Relaxed structures: Sr2CuO3

In Sr2CuO3, a fraction x of the O atoms was replaced by S. Every composition used one cell of 6 atoms with 3 of these sites, and the atoms and the lattice relaxed.

Sr2CuO3 (Immm), relaxed in r2SCAN (VASP):
{"group": "Immm", "cell": {"a": 3.516, "b": 3.934, "c": 12.624}, "sites": [["Cu", "2a", 0, 0, 0], ["O", "2d", 0, 0.5, 0], ["O", "4i", 0, 0, 0.1542], ["Sr", "4i", 0, 0, 0.3532]]}

Sr2CuO3 (Immm), relaxed in vdW-DF-C09 (SIESTA):
{"group": "Immm", "cell": {"a": 3.477, "b": 3.924, "c": 12.594}, "sites": [["Cu", "2a", 0, 0, 0], ["O", "2d", 0, 0.5, 0], ["O", "4i", 0, 0, 0.1552], ["Sr", "4i", 0, 0, 0.3528]]}

Sr2CuSO2 (Immm), unstable to distortion according to a learned potential, relaxed in PBEsol (VASP):
{"group": "Immm", "cell": {"a": 3.748, "b": 4.324, "c": 13.021}, "sites": [["Cu", "2a", 0, 0, 0], ["O", "4i", 0, 0, 0.1549], ["S", "2d", 0, 0.5, 0], ["Sr", "4i", 0, 0, 0.3392]]}

Sr2CuSO2 (Immm), unstable to distortion according to a learned potential, relaxed in vdW-DF-C09 (SIESTA):
{"group": "Immm", "cell": {"a": 3.689, "b": 4.322, "c": 13.21}, "sites": [["Cu", "2a", 0, 0, 0], ["O", "4i", 0, 0, 0.1558], ["S", "2d", 0, 0.5, 0], ["Sr", "4i", 0, 0, 0.3391]]}

Sr2CuS2O (Immm), unstable to distortion according to a learned potential, relaxed in PBEsol (VASP):
{"group": "Immm", "cell": {"a": 3.866, "b": 4.356, "c": 14.081}, "sites": [["Cu", "2a", 0, 0, 0], ["O", "2d", 0, 0.5, 0], ["S", "4i", 0, 0, 0.1564], ["Sr", "4i", 0, 0, 0.3703]]}

Sr2CuS2O (Immm), unstable to distortion according to a learned potential, relaxed in vdW-DF-C09 (SIESTA):
{"group": "Immm", "cell": {"a": 3.84, "b": 4.38, "c": 14.162}, "sites": [["Cu", "2a", 0, 0, 0], ["O", "2d", 0, 0.5, 0], ["S", "4i", 0, 0, 0.1581], ["Sr", "4i", 0, 0, 0.3712]]}

Sr2CuS3 (Immm), relaxed in r2SCAN (VASP):
{"group": "Immm", "cell": {"a": 4.073, "b": 4.669, "c": 14.944}, "sites": [["Cu", "2a", 0, 0, 0], ["S", "2d", 0, 0.5, 0], ["S", "4i", 0, 0, 0.154], ["Sr", "4i", 0, 0, 0.3539]]}

Sr2CuS3 (Immm), relaxed in PBEsol (VASP):
{"group": "Immm", "cell": {"a": 4.024, "b": 4.622, "c": 14.742}, "sites": [["Cu", "2a", 0, 0, 0], ["S", "2d", 0, 0.5, 0], ["S", "4i", 0, 0, 0.1541], ["Sr", "4i", 0, 0, 0.3538]]}

Sr2CuS3 (Immm), relaxed in vdW-DF-C09 (SIESTA):
{"group": "Immm", "cell": {"a": 3.995, "b": 4.652, "c": 14.885}, "sites": [["Cu", "2a", 0, 0, 0], ["S", "2d", 0, 0.5, 0], ["S", "4i", 0, 0, 0.1557], ["Sr", "4i", 0, 0, 0.3541]]}
